Trigonal InB3P4 from first principles

The starting structure is that of BP (P6_3mc), with 1/4 of the B replaced by In in one ordered arrangement.

Method
The geometry is from r2SCAN+rVV10 (VASP, 520 eV cutoff) under symmetry constraints. Single-point runs followed with RPA@r2SCAN (VASP).

Computing times, on virtual CPUs of a shared Intel Xeon server
Method | k-points | One run
r2SCAN+rVV10 (VASP) | 14×14×3 | 4.7 min on 4 CPUs
revTPSS (VASP) | 14×14×3 | 6.8 min on 1 CPU
HSE06 (VASP) | 8×8×2 | 13 min on 16 CPUs
RPA@r2SCAN (VASP) | n/a | 50 min on 16 CPUs
One run is the wall time to compute the 8-atom cell from scratch, at fixed geometry with those k-points, plus any analysis of its bands, orbitals and charges, which differs between methods. The RPA's time for a cell covers about twenty starts of its program, on the primitive cell and several k-meshes, which count as one run.

A machine-learned potential finds that this structure, once disturbed, distorts and gains at least 117 meV per atom. The formation energy's elemental references include orthorhombic P. The RPA's numerical error is about 5 meV per atom in a crystal with a clear gap and 15 in one without, or at times three times that, so it doesn't resolve smaller differences. The density of states is a broadened average over interpolated bands, and can be 20% or more from the value at the Fermi level itself.

Structure
The crystal is trigonal (P3m1). Its primitive cell in POSCAR format:
InB3P4
1.0
3.1359 0 0
-1.568 2.7158 0
0 0 13.8792
B P In
3 4 1
Direct
0.6667 0.3333 0.1921
0.3333 0.6667 0
0.6667 0.3333 0.808
0.6667 0.3333 0.3308
0.3333 0.6667 0.1419
0.6667 0.3333 0.9505
0.3333 0.6667 0.7592
0.3333 0.6667 0.5674

Properties
Property | r2SCAN+rVV10 | RPA@r2SCAN
Formation energy (eV/atom) | −0.193 | −0.184
Volume per atom (Å³) | 14.78 | n/a
Density of states at E_F (states/eV per atom) | 0.16 | n/a

It has no band gap in r2SCAN+rVV10.